Relaxed structures: Mg3ZnSe4

One point defect at a time was put into Mg3ZnSe4: Mg vacancy (site 1 of 2); Zn vacancy; Mg-on-Zn antisite. The perfect cell has 32 atoms. Its lattice was held, and the atoms relaxed.

A neutral Mg vacancy (site 1 of 2) in Mg3ZnSe4 (R-3m), 32-atom cell, relaxed in PBEsol (VASP):
{"group": "R3m", "cell": {"a": 7.647, "c": 37.455}, "sites": [["Mg", "3a", 0, 0, 0.7493], ["Mg", "3a", 0, 0, 0.9979], ["Mg", "9b", 0.0014, 0.5007, 0.7504], ["Mg", "9b", 0.0051, 0.5025, 0.999], ["Mg", "9b", 0.1676, 0.3352, 0.5841], ["Se", "3a", 0, 0, 0.1279], ["Se", "3a", 0, 0, 0.376], ["Se", "3a", 0, 0, 0.625], ["Se", "3a", 0, 0, 0.8727], ["Se", "9b", 0.1668, 0.3335, 0.7087], ["Se", "9b", 0.1669, 0.3338, 0.9576], ["Se", "9b", 0.1689, 0.3379, 0.4602], ["Se", "9b", 0.1714, 0.3428, 0.2053], ["Zn", "3a", 0, 0, 0.5016], ["Zn", "9b", 0.1677, 0.3354, 0.8349]]}

A neutral Zn vacancy in Mg3ZnSe4 (R-3m), 32-atom cell, spin-polarized, relaxed in PBEsol (VASP):
{"group": "R-3m", "cell": {"a": 7.647, "c": 37.455}, "sites": [["Mg", "3b", 0, 0, 0.5], ["Mg", "6c", 0, 0, 0.2509], ["Mg", "9d", 0, 0.5, 0.5], ["Mg", "18h", 0.0026, 0.5013, 0.7487], ["Se", "6c", 0, 0, 0.1241], ["Se", "6c", 0, 0, 0.3738], ["Se", "18h", 0.0011, 0.5005, 0.1248], ["Se", "18h", 0.0086, 0.5043, 0.3728], ["Zn", "9e", 0, 0.5, 0]]}

A neutral Mg-on-Zn antisite in Mg3ZnSe4 (R-3m), 32-atom cell, relaxed in PBEsol (VASP):
{"group": "R-3m", "cell": {"a": 7.647, "c": 37.455}, "sites": [["Mg", "3a", 0, 0, 0], ["Mg", "3b", 0, 0, 0.5], ["Mg", "6c", 0, 0, 0.2504], ["Mg", "9d", 0, 0.5, 0.5], ["Mg", "18h", 0.0002, 0.5001, 0.2508], ["Se", "6c", 0, 0, 0.1246], ["Se", "6c", 0, 0, 0.3724], ["Se", "18h", 0.0007, 0.5004, 0.1246], ["Se", "18h", 0.0046, 0.5023, 0.3737], ["Zn", "9e", 0, 0.5, 0]]}
